Relaxed structures: W3O8

In W3O8, one W atom in 12 (site 1 of 2) was replaced by Nb, Mo or Ta. All runs used one cell of 44 atoms, in which the atoms and the lattice relaxed.

W3O8 (P2/c), relaxed in r2SCAN+D3(BJ)-ATM:
{"group": "P2/c", "cell": {"a": 5.028, "b": 5.737, "c": 10.427, "beta": 118.63}, "sites": [["O", "4g", 0.0232, 0.1001, 0.382], ["O", "4g", 0.0319, 0.3839, 0.6098], ["O", "4g", 0.4311, 0.1612, 0.8592], ["O", "4g", 0.4492, 0.3895, 0.3881], ["W", "2e", 0, 0.1335, 0.75], ["W", "4g", 0.2651, 0.3417, 0.4998]]}

W3O8 (P2/c), relaxed in HSE06:
{"group": "P2/c", "cell": {"a": 5.042, "b": 5.739, "c": 10.427, "beta": 118.26}, "sites": [["O", "4g", 0.1813, 0.3806, 0.1074], ["O", "4g", 0.263, 0.1013, 0.6183], ["O", "4g", 0.2888, 0.1637, 0.3584], ["O", "4g", 0.3337, 0.3888, 0.8903], ["W", "2f", 0.5, 0.1292, 0.25], ["W", "4g", 0.264, 0.3441, 0.4997]]}

Nb substituting for W (site 1 of 2) in W3O8 (P2/c), 1 in 12, relaxed in r2SCAN:
{"group": "C2", "cell": {"a": 10.018, "b": 11.538, "c": 9.223, "beta": 90.25}, "sites": [["Nb", "2b", 0, 0.304, 0.5], ["O", "4c", 0.0545, 0.9229, 0.6313], ["O", "4c", 0.0584, 0.4261, 0.6329], ["O", "4c", 0.0852, 0.6818, 0.6425], ["O", "4c", 0.0874, 0.18, 0.6424], ["O", "4c", 0.0875, 0.4574, 0.1111], ["O", "4c", 0.0889, 0.9567, 0.1096], ["O", "4c", 0.0932, 0.1801, 0.1374], ["O", "4c", 0.0939, 0.6807, 0.1384], ["O", "4c", 0.1555, 0.5696, 0.3611], ["O", "4c", 0.1556, 0.0695, 0.3597], ["O", "4c", 0.1612, 0.7926, 0.3898], ["O", "4c", 0.1642, 0.5681, 0.8622], ["O", "4c", 0.1651, 0.0675, 0.8612], ["O", "4c", 0.1651, 0.2936, 0.3867], ["O", "4c", 0.1955, 0.3269, 0.8684], ["O", "4c", 0.1957, 0.8262, 0.8707], ["W", "2b", 0, 0.8059, 0.5], ["W", "4c", 0.0071, 0.0435, 0.2526], ["W", "4c", 0.0078, 0.5438, 0.2541], ["W", "4c", 0.2421, 0.2062, 0.2438], ["W", "4c", 0.2422, 0.7064, 0.2458], ["W", "4c", 0.2498, 0.9456, 0.0012]]}

Nb substituting for W (site 1 of 2) in W3O8 (P2/c), 1 in 12, relaxed in PBEsol:
{"group": "C2", "cell": {"a": 10.069, "b": 11.51, "c": 9.196, "beta": 90.41}, "sites": [["Nb", "2b", 0, 0.3073, 0.5], ["O", "4c", 0.0515, 0.9239, 0.6323], ["O", "4c", 0.0554, 0.4273, 0.6347], ["O", "4c", 0.0849, 0.6831, 0.6421], ["O", "4c", 0.0871, 0.1802, 0.6428], ["O", "4c", 0.0883, 0.4577, 0.1087], ["O", "4c", 0.0891, 0.9569, 0.1083], ["O", "4c", 0.0924, 0.1797, 0.1375], ["O", "4c", 0.0931, 0.6805, 0.1379], ["O", "4c", 0.156, 0.5699, 0.3607], ["O", "4c", 0.1565, 0.0698, 0.3597], ["O", "4c", 0.1608, 0.7922, 0.3915], ["O", "4c", 0.1645, 0.5677, 0.8623], ["O", "4c", 0.1647, 0.2935, 0.3893], ["O", "4c", 0.1659, 0.0666, 0.8614], ["O", "4c", 0.1985, 0.3257, 0.8671], ["O", "4c", 0.199, 0.825, 0.8691], ["W", "2b", 0, 0.8064, 0.5], ["W", "4c", 0.0069, 0.0455, 0.2496], ["W", "4c", 0.008, 0.5464, 0.2495], ["W", "4c", 0.2411, 0.2037, 0.2479], ["W", "4c", 0.242, 0.7042, 0.2494], ["W", "4c", 0.2496, 0.9437, 0.0008]]}

Nb substituting for W (site 1 of 2) in W3O8 (P2/c), 1 in 12, relaxed in r2SCAN+D3(BJ)-ATM:
{"group": "C2", "cell": {"a": 9.988, "b": 11.519, "c": 9.206, "beta": 90.36}, "sites": [["Nb", "2b", 0, 0.3037, 0.5], ["O", "4c", 0.0556, 0.9228, 0.6313], ["O", "4c", 0.0597, 0.4261, 0.6327], ["O", "4c", 0.0852, 0.6815, 0.642], ["O", "4c", 0.0873, 0.1799, 0.6418], ["O", "4c", 0.0873, 0.457, 0.1115], ["O", "4c", 0.0888, 0.9562, 0.1097], ["O", "4c", 0.0927, 0.1802, 0.1371], ["O", "4c", 0.0932, 0.6808, 0.1381], ["O", "4c", 0.1559, 0.5694, 0.3616], ["O", "4c", 0.156, 0.0695, 0.36], ["O", "4c", 0.1613, 0.7929, 0.3897], ["O", "4c", 0.1644, 0.5685, 0.8627], ["O", "4c", 0.1652, 0.068, 0.8616], ["O", "4c", 0.1653, 0.294, 0.3865], ["O", "4c", 0.1946, 0.3269, 0.8683], ["O", "4c", 0.1947, 0.8263, 0.8708], ["W", "2b", 0, 0.8058, 0.5], ["W", "4c", 0.0071, 0.0432, 0.2529], ["W", "4c", 0.0077, 0.5434, 0.2546], ["W", "4c", 0.2421, 0.2065, 0.2434], ["W", "4c", 0.2421, 0.7066, 0.2455], ["W", "4c", 0.2499, 0.9457, 0.0012]]}

Mo substituting for W (site 1 of 2) in W3O8 (P2/c), 1 in 12, spin-polarized, relaxed in r2SCAN:
{"group": "C2", "cell": {"a": 9.892, "b": 11.662, "c": 9.264, "beta": 90.55}, "sites": [["Mo", "2b", 0, 0.2999, 0.5], ["O", "4c", 0.0521, 0.924, 0.6319], ["O", "4c", 0.0573, 0.4267, 0.6347], ["O", "4c", 0.0825, 0.6793, 0.6439], ["O", "4c", 0.0854, 0.1749, 0.6435], ["O", "4c", 0.0898, 0.4575, 0.1118], ["O", "4c", 0.0912, 0.958, 0.1128], ["O", "4c", 0.0946, 0.1793, 0.138], ["O", "4c", 0.0949, 0.679, 0.1368], ["O", "4c", 0.158, 0.5704, 0.3605], ["O", "4c", 0.1602, 0.0721, 0.3605], ["O", "4c", 0.1636, 0.7916, 0.3838], ["O", "4c", 0.165, 0.5698, 0.861], ["O", "4c", 0.1654, 0.0692, 0.8609], ["O", "4c", 0.169, 0.296, 0.3788], ["O", "4c", 0.1878, 0.8265, 0.8742], ["O", "4c", 0.1905, 0.3257, 0.8697], ["W", "2b", 0, 0.8028, 0.5], ["W", "4c", 0.0073, 0.5409, 0.2591], ["W", "4c", 0.0088, 0.0442, 0.2601], ["W", "4c", 0.2443, 0.7094, 0.2406], ["W", "4c", 0.2452, 0.2129, 0.2402], ["W", "4c", 0.2492, 0.9499, 0.0015]]}

Mo substituting for W (site 1 of 2) in W3O8 (P2/c), 1 in 12, spin-polarized, relaxed in PBEsol (doubtful):
{"group": "C2", "cell": {"a": 10.07, "b": 11.511, "c": 9.17, "beta": 90.5}, "sites": [["Mo", "2a", 0, 0.5555, 0], ["O", "4c", 0.05, 0.1741, 0.1333], ["O", "4c", 0.0505, 0.6767, 0.1349], ["O", "4c", 0.084, 0.933, 0.1433], ["O", "4c", 0.0854, 0.4278, 0.1434], ["O", "4c", 0.0892, 0.7065, 0.6081], ["O", "4c", 0.0897, 0.2056, 0.6076], ["O", "4c", 0.0942, 0.4279, 0.636], ["O", "4c", 0.096, 0.9291, 0.6377], ["O", "4c", 0.1577, 0.8197, 0.8621], ["O", "4c", 0.1584, 0.3193, 0.8597], ["O", "4c", 0.1614, 0.0419, 0.8927], ["O", "4c", 0.1626, 0.5428, 0.8868], ["O", "4c", 0.1647, 0.815, 0.3619], ["O", "4c", 0.1654, 0.3141, 0.3611], ["O", "4c", 0.1971, 0.5751, 0.3661], ["O", "4c", 0.1976, 0.0746, 0.3704], ["W", "2a", 0, 0.0569, 0], ["W", "4c", 0.0081, 0.7949, 0.751], ["W", "4c", 0.0082, 0.2967, 0.7493], ["W", "4c", 0.2419, 0.4546, 0.7501], ["W", "4c", 0.2426, 0.9529, 0.7517], ["W", "4c", 0.2496, 0.6927, 0.498]]}

Mo substituting for W (site 1 of 2) in W3O8 (P2/c), 1 in 12, spin-polarized, relaxed in r2SCAN+D3(BJ)-ATM:
{"group": "C2", "cell": {"a": 9.863, "b": 11.642, "c": 9.243, "beta": 90.66}, "sites": [["Mo", "2a", 0, 0.5488, 0], ["O", "4c", 0.053, 0.1727, 0.1318], ["O", "4c", 0.0583, 0.6756, 0.1344], ["O", "4c", 0.0825, 0.928, 0.1434], ["O", "4c", 0.0853, 0.4236, 0.1429], ["O", "4c", 0.0896, 0.7057, 0.6121], ["O", "4c", 0.091, 0.2063, 0.6131], ["O", "4c", 0.0942, 0.4281, 0.6376], ["O", "4c", 0.0945, 0.9278, 0.6365], ["O", "4c", 0.1584, 0.8191, 0.8611], ["O", "4c", 0.1608, 0.3208, 0.8609], ["O", "4c", 0.1638, 0.0409, 0.8836], ["O", "4c", 0.1651, 0.8187, 0.3613], ["O", "4c", 0.1655, 0.3181, 0.3612], ["O", "4c", 0.169, 0.5454, 0.8787], ["O", "4c", 0.1868, 0.0751, 0.3744], ["O", "4c", 0.1895, 0.5743, 0.3699], ["W", "2a", 0, 0.0515, 0], ["W", "4c", 0.0073, 0.7894, 0.7593], ["W", "4c", 0.0088, 0.2928, 0.7603], ["W", "4c", 0.2444, 0.9583, 0.7405], ["W", "4c", 0.2453, 0.4619, 0.7401], ["W", "4c", 0.2492, 0.1986, 0.5015]]}

Mo substituting for W (site 1 of 2) in W3O8 (P2/c), 1 in 12, spin-polarized, relaxed in HSE06:
{"group": "C2", "cell": {"a": 9.867, "b": 11.671, "c": 9.31, "beta": 90.17}, "sites": [["Mo", "2b", 0, 0.2985, 0.5], ["O", "4c", 0.0497, 0.9249, 0.6339], ["O", "4c", 0.0549, 0.4272, 0.6362], ["O", "4c", 0.0831, 0.6775, 0.6468], ["O", "4c", 0.0856, 0.1748, 0.646], ["O", "4c", 0.0914, 0.4596, 0.1111], ["O", "4c", 0.0928, 0.9597, 0.1114], ["O", "4c", 0.0965, 0.1789, 0.1388], ["O", "4c", 0.0968, 0.679, 0.137], ["O", "4c", 0.1578, 0.5709, 0.3579], ["O", "4c", 0.1594, 0.072, 0.3586], ["O", "4c", 0.1641, 0.569, 0.8602], ["O", "4c", 0.1643, 0.0684, 0.8604], ["O", "4c", 0.1662, 0.7911, 0.3797], ["O", "4c", 0.1709, 0.2942, 0.3771], ["O", "4c", 0.1875, 0.8261, 0.8745], ["O", "4c", 0.189, 0.3256, 0.872], ["W", "2b", 0, 0.8012, 0.5], ["W", "4c", 0.0073, 0.5416, 0.2602], ["W", "4c", 0.0082, 0.0443, 0.2618], ["W", "4c", 0.2449, 0.7108, 0.2385], ["W", "4c", 0.246, 0.2129, 0.2383], ["W", "4c", 0.2488, 0.9504, 0.0011]]}

Ta substituting for W (site 1 of 2) in W3O8 (P2/c), 1 in 12, relaxed in r2SCAN:
{"group": "C2", "cell": {"a": 10.012, "b": 11.541, "c": 9.217, "beta": 90.4}, "sites": [["O", "4c", 0.0552, 0.9225, 0.6321], ["O", "4c", 0.0592, 0.4254, 0.631], ["O", "4c", 0.0853, 0.6811, 0.6423], ["O", "4c", 0.0862, 0.1819, 0.6391], ["O", "4c", 0.0866, 0.4581, 0.1126], ["O", "4c", 0.0897, 0.9565, 0.1086], ["O", "4c", 0.0921, 0.18, 0.1372], ["O", "4c", 0.0923, 0.6812, 0.1395], ["O", "4c", 0.1551, 0.0696, 0.3593], ["O", "4c", 0.1552, 0.5696, 0.3623], ["O", "4c", 0.1611, 0.7928, 0.3906], ["O", "4c", 0.1644, 0.2935, 0.3869], ["O", "4c", 0.1647, 0.5692, 0.8623], ["O", "4c", 0.1654, 0.0696, 0.8596], ["O", "4c", 0.1961, 0.3265, 0.8679], ["O", "4c", 0.1967, 0.8257, 0.8703], ["Ta", "2b", 0, 0.3001, 0.5], ["W", "2b", 0, 0.8068, 0.5], ["W", "4c", 0.007, 0.0427, 0.2508], ["W", "4c", 0.0072, 0.5428, 0.2564], ["W", "4c", 0.2411, 0.7066, 0.2454], ["W", "4c", 0.2419, 0.2056, 0.2431], ["W", "4c", 0.2494, 0.4456, 0.9989]]}

Ta substituting for W (site 1 of 2) in W3O8 (P2/c), 1 in 12, relaxed in PBEsol:
{"group": "C2", "cell": {"a": 10.059, "b": 11.517, "c": 9.187, "beta": 90.66}, "sites": [["O", "4c", 0.052, 0.9235, 0.633], ["O", "4c", 0.0565, 0.4263, 0.6334], ["O", "4c", 0.0847, 0.6824, 0.6416], ["O", "4c", 0.086, 0.1817, 0.6402], ["O", "4c", 0.0877, 0.4582, 0.11], ["O", "4c", 0.0897, 0.9568, 0.1079], ["O", "4c", 0.0911, 0.1796, 0.1371], ["O", "4c", 0.0913, 0.6807, 0.1387], ["O", "4c", 0.1559, 0.0701, 0.3596], ["O", "4c", 0.1559, 0.57, 0.3618], ["O", "4c", 0.1607, 0.7924, 0.392], ["O", "4c", 0.1644, 0.2935, 0.3895], ["O", "4c", 0.165, 0.5689, 0.8627], ["O", "4c", 0.1666, 0.0689, 0.8607], ["O", "4c", 0.1992, 0.3256, 0.8667], ["O", "4c", 0.2, 0.8247, 0.8685], ["Ta", "2b", 0, 0.3037, 0.5], ["W", "2b", 0, 0.8066, 0.5], ["W", "4c", 0.0066, 0.0445, 0.248], ["W", "4c", 0.0076, 0.5453, 0.2514], ["W", "4c", 0.2408, 0.2032, 0.2473], ["W", "4c", 0.2409, 0.7046, 0.2488], ["W", "4c", 0.25, 0.444, 0.9994]]}

Ta substituting for W (site 1 of 2) in W3O8 (P2/c), 1 in 12, relaxed in r2SCAN+D3(BJ)-ATM:
{"group": "C2", "cell": {"a": 9.98, "b": 11.519, "c": 9.199, "beta": 90.52}, "sites": [["O", "4c", 0.0563, 0.9223, 0.6324], ["O", "4c", 0.0607, 0.4255, 0.6308], ["O", "4c", 0.0853, 0.6808, 0.6418], ["O", "4c", 0.0862, 0.1815, 0.6387], ["O", "4c", 0.0862, 0.4575, 0.1128], ["O", "4c", 0.0896, 0.9561, 0.1087], ["O", "4c", 0.0915, 0.1802, 0.1369], ["O", "4c", 0.0915, 0.6812, 0.139], ["O", "4c", 0.1553, 0.0696, 0.3598], ["O", "4c", 0.1556, 0.5693, 0.3627], ["O", "4c", 0.1612, 0.7931, 0.3905], ["O", "4c", 0.1646, 0.2942, 0.3867], ["O", "4c", 0.165, 0.5696, 0.8629], ["O", "4c", 0.1656, 0.07, 0.86], ["O", "4c", 0.195, 0.3265, 0.8676], ["O", "4c", 0.1958, 0.8258, 0.8702], ["Ta", "2b", 0, 0.3002, 0.5], ["W", "2b", 0, 0.8066, 0.5], ["W", "4c", 0.0069, 0.0424, 0.2509], ["W", "4c", 0.0071, 0.5425, 0.2566], ["W", "4c", 0.241, 0.7067, 0.2451], ["W", "4c", 0.2418, 0.206, 0.2429], ["W", "4c", 0.2493, 0.4457, 0.9989]]}
